Relaxed structures: ZrTiS3Se

In ZrTiS3Se, one Zr atom in 4 was replaced by Sb or Hf. All runs used one cell of 24 atoms, in which the atoms and the lattice relaxed.

ZrTiS3Se (P3m1), relaxed in r2SCAN+D3(BJ) (VASP):
{"group": "P3m1", "cell": {"a": 3.581, "c": 11.695}, "sites": [["S", "1a", 0, 0, 0.63], ["S", "1c", "2/3", "1/3", 0.3765], ["S", "1c", "2/3", "1/3", 0.8796], ["Se", "1a", 0, 0, 0.1214], ["Ti", "1b", "1/3", "2/3", 0.9892], ["Zr", "1b", "1/3", "2/3", 0.5032]]}

Sb substituting for Zr in ZrTiS3Se (P3m1), 1 in 4, spin-polarized, relaxed in r2SCAN+D3(BJ) (VASP):
{"group": "P3m1", "cell": {"a": 7.197, "c": 11.713}, "sites": [["S", "1b", "1/3", "2/3", 0.3708], ["S", "1c", "2/3", "1/3", 0.1203], ["S", "1c", "2/3", "1/3", 0.6232], ["S", "3d", 0.1668, 0.3335, 0.1195], ["S", "3d", 0.1673, 0.3347, 0.6232], ["S", "3d", 0.3363, 0.1681, 0.3699], ["Sb", "1a", 0, 0, 0.4953], ["Se", "1b", "1/3", "2/3", 0.8789], ["Se", "3d", 0.3336, 0.1668, 0.8795], ["Ti", "1a", 0, 0, 0.0108], ["Ti", "3d", 0, 0.5, 0.011], ["Zr", "3d", 0.0002, 0.5001, 0.4972]]}

Sb substituting for Zr in ZrTiS3Se (P3m1), 1 in 4, spin-polarized, relaxed in rev-vdW-DF2 (VASP):
{"group": "P3m1", "cell": {"a": 7.182, "c": 11.656}, "sites": [["S", "1b", "1/3", "2/3", 0.3689], ["S", "1c", "2/3", "1/3", 0.1218], ["S", "1c", "2/3", "1/3", 0.6258], ["S", "3d", 0.1668, 0.3335, 0.1213], ["S", "3d", 0.1692, 0.3384, 0.6261], ["S", "3d", 0.3419, 0.171, 0.3667], ["Sb", "1a", 0, 0, 0.4937], ["Se", "1b", "1/3", "2/3", 0.8761], ["Se", "3d", 0.3336, 0.1668, 0.8767], ["Ti", "1a", 0, 0, 0.012], ["Ti", "3d", 0, 0.5, 0.0121], ["Zr", "3d", 0.0004, 0.5002, 0.4977]]}

Hf substituting for Zr in ZrTiS3Se (P3m1), 1 in 4, relaxed in r2SCAN+D3(BJ) (VASP):
{"group": "P3m1", "cell": {"a": 7.149, "c": 11.705}, "sites": [["Hf", "1a", 0, 0, 0.4966], ["S", "1b", "1/3", "2/3", 0.3699], ["S", "1c", "2/3", "1/3", 0.1207], ["S", "1c", "2/3", "1/3", 0.6235], ["S", "3d", 0.1651, 0.3302, 0.6227], ["S", "3d", 0.1667, 0.3333, 0.1206], ["S", "3d", 0.3302, 0.1651, 0.3707], ["Se", "1b", "1/3", "2/3", 0.8785], ["Se", "3d", 0.3334, 0.1667, 0.8785], ["Ti", "1a", 0, 0, 0.0107], ["Ti", "3d", 0, 0.5, 0.0108], ["Zr", "3d", 0, 0.5, 0.4967]]}

Hf substituting for Zr in ZrTiS3Se (P3m1), 1 in 4, relaxed in rev-vdW-DF2 (VASP):
{"group": "P3m1", "cell": {"a": 7.106, "c": 11.676}, "sites": [["Hf", "1a", 0, 0, 0.4965], ["S", "1b", "1/3", "2/3", 0.3674], ["S", "1c", "2/3", "1/3", 0.123], ["S", "1c", "2/3", "1/3", 0.6259], ["S", "3d", 0.1653, 0.3306, 0.6251], ["S", "3d", 0.1666, 0.3333, 0.1229], ["S", "3d", 0.3307, 0.1653, 0.3681], ["Se", "1b", "1/3", "2/3", 0.8755], ["Se", "3d", 0.3334, 0.1667, 0.8755], ["Ti", "1a", 0, 0, 0.0115], ["Ti", "3d", 0.0001, 0.5, 0.0117], ["Zr", "3d", 0, 0.5, 0.4967]]}
